Relaxed structures: Ti3VB4

In Ti3VB4, every Ti atom was replaced by Zr, Nb, Hf or Ta. Each began in the structure of Ti3VB4, and the atoms and the lattice relaxed within its symmetry.

Zr3VB4 (Pm), held on the lattice of Ti3VB4, relaxed in PBE (Quantum ESPRESSO):
{"group": "Pm", "cell": {"a": 4.509, "b": 3.022, "c": 6.011, "beta": 90.74}, "sites": [["B", "1a", 0.0812, 0, 0.5164], ["B", "1a", 0.4235, 0, 0.035], ["B", "1b", 0.6161, 0.5, 0.983], ["B", "1b", 0.8962, 0.5, 0.4553], ["V", "1a", 0.8744, 0, 0.1792], ["Zr", "1a", 0.6152, 0, 0.6733], ["Zr", "1b", 0.1165, 0.5, 0.8346], ["Zr", "1b", 0.3769, 0.5, 0.3233]]}
